Relaxed structures: C4H5BrN2O

Hydrostatic pressure was applied to C4H5BrN2O. The atoms and the lattice relaxed at each pressure.

C4H5BrN2O (P-1), relaxed in r2SCAN+D3(BJ) (doubtful: two programs disagree under rVV10):
{"group": "P-1", "cell": {"a": 6.232, "b": 7.052, "c": 7.296, "alpha": 78.99, "beta": 80.89, "gamma": 64.45}, "sites": [["Br", "2i", 0.1624, 0.3531, 0.292], ["C", "2i", 0.2975, 0.8089, 0.386], ["C", "2i", 0.3478, 0.8994, 0.856], ["C", "2i", 0.4334, 0.1092, 0.2439], ["C", "2i", 0.4592, 0.9051, 0.2875], ["H", "2i", 0.1242, 0.766, 0.9899], ["H", "2i", 0.1437, 0.8545, 0.3067], ["H", "2i", 0.2309, 0.8612, 0.5233], ["H", "2i", 0.3857, 0.5959, 0.882], ["H", "2i", 0.3891, 0.6368, 0.4037], ["N", "2i", 0.197, 0.099, 0.869], ["N", "2i", 0.2958, 0.733, 0.9363], ["O", "2i", 0.3223, 0.2231, 0.7793]]}

C4H5BrN2O (P-1), relaxed in r2SCAN+D4:
{"group": "P-1", "cell": {"a": 6.239, "b": 7.073, "c": 7.327, "alpha": 78.83, "beta": 80.82, "gamma": 64.38}, "sites": [["Br", "2i", 0.1635, 0.3522, 0.2922], ["C", "2i", 0.2979, 0.8094, 0.385], ["C", "2i", 0.3476, 0.8998, 0.8559], ["C", "2i", 0.434, 0.109, 0.2438], ["C", "2i", 0.4596, 0.9054, 0.2869], ["H", "2i", 0.124, 0.7669, 0.9897], ["H", "2i", 0.1444, 0.855, 0.3059], ["H", "2i", 0.2311, 0.8615, 0.5217], ["H", "2i", 0.3851, 0.5971, 0.8818], ["H", "2i", 0.3896, 0.6377, 0.403], ["N", "2i", 0.1972, 0.0988, 0.8694], ["N", "2i", 0.2954, 0.7338, 0.9358], ["O", "2i", 0.3224, 0.2225, 0.7799]]}

C4H5BrN2O (P-1), relaxed in HSE06+D3(BJ):
{"group": "P-1", "cell": {"a": 6.141, "b": 7.006, "c": 7.562, "alpha": 80.22, "beta": 81.18, "gamma": 65.37}, "sites": [["Br", "2i", 0.1631, 0.3495, 0.2907], ["C", "2i", 0.3014, 0.8059, 0.3881], ["C", "2i", 0.3466, 0.9015, 0.8561], ["C", "2i", 0.4339, 0.1076, 0.2439], ["C", "2i", 0.4619, 0.9037, 0.2894], ["H", "2i", 0.1229, 0.7694, 0.9935], ["H", "2i", 0.1468, 0.8441, 0.3135], ["H", "2i", 0.2346, 0.8628, 0.5195], ["H", "2i", 0.3831, 0.5977, 0.8875], ["H", "2i", 0.3961, 0.6349, 0.407], ["N", "2i", 0.1968, 0.1, 0.8659], ["N", "2i", 0.2946, 0.7368, 0.938], ["O", "2i", 0.3194, 0.222, 0.7757]]}

C4H5BrN2O (P-1), at 1 GPa, relaxed in r2SCAN+D3(BJ) (doubtful: two programs disagree under rVV10):
{"group": "P-1", "cell": {"a": 6.209, "b": 6.883, "c": 7.011, "alpha": 77.65, "beta": 80.51, "gamma": 64.36}, "sites": [["Br", "2i", 0.1573, 0.3532, 0.2919], ["C", "2i", 0.2885, 0.7982, 0.3885], ["C", "2i", 0.3468, 0.9032, 0.852], ["C", "2i", 0.4311, 0.1047, 0.2465], ["C", "2i", 0.4548, 0.8953, 0.2894], ["H", "2i", 0.1195, 0.7636, 0.9867], ["H", "2i", 0.1325, 0.8539, 0.3055], ["H", "2i", 0.2242, 0.8447, 0.5333], ["H", "2i", 0.3746, 0.6213, 0.4036], ["H", "2i", 0.3851, 0.5914, 0.8768], ["N", "2i", 0.1961, 0.1078, 0.8654], ["N", "2i", 0.2915, 0.7319, 0.9308], ["O", "2i", 0.3251, 0.2358, 0.7772]]}

C4H5BrN2O (P-1), at 1 GPa, relaxed in rVV10 (doubtful: two programs disagree under rVV10):
{"group": "P-1", "cell": {"a": 6.142, "b": 6.8, "c": 7.093, "alpha": 79.89, "beta": 81.38, "gamma": 65.42}, "sites": [["Br", "2i", 0.1468, 0.3573, 0.2861], ["C", "2i", 0.2871, 0.7963, 0.3971], ["C", "2i", 0.3498, 0.9016, 0.8527], ["C", "2i", 0.4269, 0.1058, 0.246], ["C", "2i", 0.453, 0.8948, 0.2954], ["H", "2i", 0.1227, 0.7606, 0.9918], ["H", "2i", 0.1282, 0.8453, 0.3175], ["H", "2i", 0.2241, 0.8489, 0.5404], ["H", "2i", 0.3748, 0.6182, 0.4127], ["H", "2i", 0.3889, 0.5846, 0.882], ["N", "2i", 0.1933, 0.1077, 0.8609], ["N", "2i", 0.2974, 0.7284, 0.9371], ["O", "2i", 0.322, 0.2394, 0.7678]]}

C4H5BrN2O (P-1), at 1 GPa, relaxed in r2SCAN+D4:
{"group": "P-1", "cell": {"a": 6.218, "b": 6.898, "c": 7.026, "alpha": 77.68, "beta": 80.42, "gamma": 64.29}, "sites": [["Br", "2i", 0.1576, 0.3527, 0.2918], ["C", "2i", 0.2897, 0.7986, 0.3879], ["C", "2i", 0.347, 0.9033, 0.8521], ["C", "2i", 0.4313, 0.1048, 0.2462], ["C", "2i", 0.4555, 0.8958, 0.289], ["H", "2i", 0.1201, 0.7641, 0.9868], ["H", "2i", 0.1334, 0.8547, 0.3056], ["H", "2i", 0.2258, 0.8444, 0.5328], ["H", "2i", 0.3758, 0.6221, 0.4022], ["H", "2i", 0.3856, 0.592, 0.877], ["N", "2i", 0.196, 0.1075, 0.8654], ["N", "2i", 0.2919, 0.7323, 0.9309], ["O", "2i", 0.3244, 0.2352, 0.7774]]}

C4H5BrN2O (P-1), at 1 GPa, relaxed in HSE06+D3(BJ):
{"group": "P-1", "cell": {"a": 6.133, "b": 6.852, "c": 7.164, "alpha": 79.57, "beta": 80.92, "gamma": 65.13}, "sites": [["Br", "2i", 0.1553, 0.3524, 0.2898], ["C", "2i", 0.2943, 0.7973, 0.3914], ["C", "2i", 0.3469, 0.9025, 0.853], ["C", "2i", 0.4299, 0.1059, 0.2458], ["C", "2i", 0.4578, 0.8969, 0.2918], ["H", "2i", 0.1205, 0.7648, 0.9913], ["H", "2i", 0.136, 0.8472, 0.3139], ["H", "2i", 0.2322, 0.8459, 0.5335], ["H", "2i", 0.384, 0.6218, 0.4037], ["H", "2i", 0.3864, 0.5905, 0.8829], ["N", "2i", 0.1952, 0.1057, 0.862], ["N", "2i", 0.2932, 0.733, 0.9344], ["O", "2i", 0.3203, 0.2316, 0.7725]]}

C4H5BrN2O (P-1), at 2 GPa, relaxed in r2SCAN+D3(BJ):
{"group": "P-1", "cell": {"a": 6.207, "b": 6.782, "c": 6.818, "alpha": 76.86, "beta": 80.22, "gamma": 64.16}, "sites": [["Br", "2i", 0.1545, 0.3536, 0.2914], ["C", "2i", 0.2843, 0.7924, 0.3897], ["C", "2i", 0.3459, 0.9056, 0.8497], ["C", "2i", 0.4303, 0.1023, 0.2477], ["C", "2i", 0.4532, 0.8895, 0.2904], ["H", "2i", 0.1171, 0.7621, 0.9851], ["H", "2i", 0.128, 0.854, 0.3034], ["H", "2i", 0.2197, 0.8369, 0.5392], ["H", "2i", 0.367, 0.6126, 0.4045], ["H", "2i", 0.3855, 0.5883, 0.874], ["N", "2i", 0.1946, 0.1136, 0.8629], ["N", "2i", 0.2893, 0.7312, 0.9278], ["O", "2i", 0.3253, 0.2439, 0.7758]]}

C4H5BrN2O (P-1), at 2 GPa, relaxed in rVV10:
{"group": "P-1", "cell": {"a": 6.177, "b": 6.746, "c": 6.864, "alpha": 78.68, "beta": 80.82, "gamma": 64.8}, "sites": [["Br", "2i", 0.1464, 0.3578, 0.2894], ["C", "2i", 0.2836, 0.7921, 0.3945], ["C", "2i", 0.3481, 0.9028, 0.85], ["C", "2i", 0.4274, 0.1041, 0.2478], ["C", "2i", 0.452, 0.8904, 0.2938], ["H", "2i", 0.1192, 0.7584, 0.9868], ["H", "2i", 0.1267, 0.8464, 0.3094], ["H", "2i", 0.2176, 0.8422, 0.5429], ["H", "2i", 0.3693, 0.6113, 0.4106], ["H", "2i", 0.3896, 0.5817, 0.8755], ["N", "2i", 0.1922, 0.1119, 0.8612], ["N", "2i", 0.2937, 0.7269, 0.9307], ["O", "2i", 0.3229, 0.2455, 0.7712]]}

C4H5BrN2O (P-1), at 2 GPa, relaxed in r2SCAN+D4:
{"group": "P-1", "cell": {"a": 6.214, "b": 6.794, "c": 6.832, "alpha": 76.84, "beta": 80.14, "gamma": 64.1}, "sites": [["Br", "2i", 0.1547, 0.3531, 0.2914], ["C", "2i", 0.2852, 0.7926, 0.3892], ["C", "2i", 0.3461, 0.9057, 0.8498], ["C", "2i", 0.4304, 0.1022, 0.2475], ["C", "2i", 0.4538, 0.8898, 0.29], ["H", "2i", 0.1176, 0.7625, 0.9851], ["H", "2i", 0.1286, 0.8547, 0.3036], ["H", "2i", 0.2212, 0.8361, 0.5389], ["H", "2i", 0.368, 0.6131, 0.403], ["H", "2i", 0.386, 0.5888, 0.8741], ["N", "2i", 0.1946, 0.1134, 0.863], ["N", "2i", 0.2897, 0.7316, 0.9277], ["O", "2i", 0.3248, 0.2435, 0.776]]}

C4H5BrN2O (P-1), at 2 GPa, relaxed in HSE06+D3(BJ):
{"group": "P-1", "cell": {"a": 6.136, "b": 6.747, "c": 6.931, "alpha": 78.82, "beta": 80.49, "gamma": 64.89}, "sites": [["Br", "2i", 0.151, 0.3545, 0.2893], ["C", "2i", 0.2884, 0.792, 0.3929], ["C", "2i", 0.3469, 0.9036, 0.8509], ["C", "2i", 0.4277, 0.1047, 0.2469], ["C", "2i", 0.4546, 0.8921, 0.2925], ["H", "2i", 0.1181, 0.7622, 0.9893], ["H", "2i", 0.1297, 0.8479, 0.3123], ["H", "2i", 0.2264, 0.8377, 0.5407], ["H", "2i", 0.3751, 0.6133, 0.4038], ["H", "2i", 0.3877, 0.5859, 0.8794], ["N", "2i", 0.1949, 0.1105, 0.8603], ["N", "2i", 0.2911, 0.7309, 0.931], ["O", "2i", 0.3222, 0.2387, 0.772]]}

C4H5BrN2O (P-1), at 3 GPa, relaxed in r2SCAN+D3(BJ):
{"group": "P-1", "cell": {"a": 6.213, "b": 6.68, "c": 6.705, "alpha": 76.03, "beta": 63.89, "gamma": 79.87}, "sites": [["Br", "2i", 0.1529, 0.292, 0.3532], ["C", "2i", 0.2816, 0.3893, 0.7874], ["C", "2i", 0.3448, 0.8477, 0.9078], ["C", "2i", 0.4303, 0.2487, 0.0997], ["C", "2i", 0.4527, 0.2903, 0.8842], ["H", "2i", 0.1152, 0.9832, 0.7609], ["H", "2i", 0.1257, 0.2998, 0.854], ["H", "2i", 0.2162, 0.5423, 0.8301], ["H", "2i", 0.3619, 0.4042, 0.605], ["H", "2i", 0.3862, 0.8713, 0.5859], ["N", "2i", 0.1931, 0.8616, 0.1187], ["N", "2i", 0.2874, 0.9242, 0.7309], ["O", "2i", 0.325, 0.776, 0.251]]}

C4H5BrN2O (P-1), at 3 GPa, relaxed in rVV10:
{"group": "P-1", "cell": {"a": 6.181, "b": 6.683, "c": 6.727, "alpha": 77.82, "beta": 80.58, "gamma": 64.59}, "sites": [["Br", "2i", 0.1458, 0.3576, 0.2895], ["C", "2i", 0.2805, 0.7883, 0.3948], ["C", "2i", 0.347, 0.9046, 0.8485], ["C", "2i", 0.4275, 0.1022, 0.2487], ["C", "2i", 0.451, 0.8862, 0.2939], ["H", "2i", 0.1169, 0.7575, 0.9852], ["H", "2i", 0.124, 0.8468, 0.3063], ["H", "2i", 0.2137, 0.8372, 0.5461], ["H", "2i", 0.3636, 0.6052, 0.4117], ["H", "2i", 0.389, 0.58, 0.8731], ["N", "2i", 0.1914, 0.1161, 0.8602], ["N", "2i", 0.2914, 0.7265, 0.9282], ["O", "2i", 0.3235, 0.2514, 0.7712]]}

C4H5BrN2O (P-1), at 3 GPa, relaxed in r2SCAN+D4:
{"group": "P-1", "cell": {"a": 6.215, "b": 6.692, "c": 6.715, "alpha": 76.06, "beta": 63.86, "gamma": 79.85}, "sites": [["Br", "2i", 0.1531, 0.2918, 0.3528], ["C", "2i", 0.2824, 0.3891, 0.7878], ["C", "2i", 0.345, 0.8479, 0.9078], ["C", "2i", 0.4304, 0.2485, 0.0999], ["C", "2i", 0.4532, 0.29, 0.8847], ["H", "2i", 0.1156, 0.9834, 0.7613], ["H", "2i", 0.126, 0.3002, 0.8548], ["H", "2i", 0.2177, 0.5421, 0.8297], ["H", "2i", 0.3627, 0.403, 0.6057], ["H", "2i", 0.3864, 0.8715, 0.5864], ["N", "2i", 0.1932, 0.8617, 0.1184], ["N", "2i", 0.2876, 0.9244, 0.7312], ["O", "2i", 0.3246, 0.7761, 0.2504]]}

C4H5BrN2O (P-1), at 3 GPa, relaxed in HSE06+D3(BJ):
{"group": "P-1", "cell": {"a": 6.16, "b": 6.682, "c": 6.75, "alpha": 77.6, "beta": 79.96, "gamma": 64.49}, "sites": [["Br", "2i", 0.1499, 0.3543, 0.2893], ["C", "2i", 0.2848, 0.7867, 0.3923], ["C", "2i", 0.3458, 0.9059, 0.8489], ["C", "2i", 0.4275, 0.1021, 0.2475], ["C", "2i", 0.4533, 0.8867, 0.292], ["H", "2i", 0.1157, 0.7609, 0.987], ["H", "2i", 0.1261, 0.8497, 0.3086], ["H", "2i", 0.2229, 0.8282, 0.5452], ["H", "2i", 0.3682, 0.6057, 0.4019], ["H", "2i", 0.3881, 0.5838, 0.8762], ["N", "2i", 0.1938, 0.1158, 0.8588], ["N", "2i", 0.2885, 0.7305, 0.927], ["O", "2i", 0.3228, 0.246, 0.7723]]}
